Computed properties of Zr2NiSb (Amm2)

Zr2NiSb was derived from Sc2NiAs (Amm2) by replacing As by Sb, then replacing Sc by Zr.

Method
r2SCAN: meta-GGA DFT (our DFT code), gave the structure
HSE06: hybrid DFT (our DFT code), relaxed for itself
PBEsol: plane-wave DFT (our DFT code), relaxed for itself
MACE-MPA-0: machine-learned potential, relaxed for itself

Computing times, on virtual CPUs of a shared AMD EPYC server
Method | k-points | One run
r2SCAN (our DFT code) | 10×11×11 | 96 s on 1 CPU
PBEsol (our DFT code) | 10×11×11 | 60 s on 1 CPU
r2SCAN+rVV10 (our DFT code) | 10×11×11 | 77 s on 1 CPU
OFR2 (VASP) | 10×11×11 | not given
HSE06 (our DFT code) | 8×9×9 | 67 s on 6 CPUs
MACE-MPA-0 | n/a | under 1 s on 1 CPU
PBEsol+DMFT (w2dynamics) | 10×10×10 | not given
One run is the wall time to compute the 4-atom cell from scratch, at fixed geometry with those k-points, plus any analysis of its bands, orbitals and charges, which differs between methods. DMFT's k-points and times are for primitive cells, which can have fewer atoms, and one run covers its bands and all the iterations of its loop.

A machine-learned potential finds that this structure, once disturbed, distorts and gains at least 14 meV per atom. The properties listed below are for a state with no moment on Ni. HSE06 tends to make a metal's bands too wide and its moments too large, so a GGA is often nearer to measurement. The density of states is a broadened average over interpolated bands, and can be 20% or more from the value at the Fermi level itself.

Structure
Orthorhombic, Amm2 (No. 38), with a = 3.885 Å, b = 3.864 Å, c = 10.543 Å
Zr 2a (0, 0, 0.9838), 2b (1/2, 0, 0.2924)
Ni 2a (0, 0, 0.7328)
Sb 2b (1/2, 0, 0.5748)

Stability
At 0 K, r2SCAN finds no imaginary vibration at the zone centre.

Properties
Formation energy (eV/atom): r2SCAN gives −0.603, HSE06 gives −0.637, PBEsol gives −0.589, MACE-MPA-0 gives −0.582
Volume per atom (Å³): r2SCAN gives 19.79, HSE06 gives 19.55, PBEsol gives 19.24, MACE-MPA-0 gives 19.76
Bulk modulus (GPa): HSE06 gives 135, PBEsol gives 135, MACE-MPA-0 gives 124
Density of states at E_F (states/eV per atom): r2SCAN gives 0.94, HSE06 gives 0.59, PBEsol gives 1.01
Shear modulus (GPa): HSE06 gives 64, PBEsol gives 60, MACE-MPA-0 gives 56
Debye temperature from elasticity (K): HSE06 gives 354, PBEsol gives 343, MACE-MPA-0 gives 333

It has no band gap in r2SCAN, and the states at the Fermi level are mainly Zr d and Ni d. It has none in HSE06 either. Dynamical mean-field theory (PBEsol+DMFT in w2dynamics; U = 8.5 eV and J = 0.93 eV on Ni d; a static U of 2 eV on Sb p) describes the paramagnet at 600 K. Such results depend on U and J, and some true Mott insulators stay metals. The paramagnet is a Fermi liquid. It has a mass enhancement of 1.1 and no large unscreened d moment.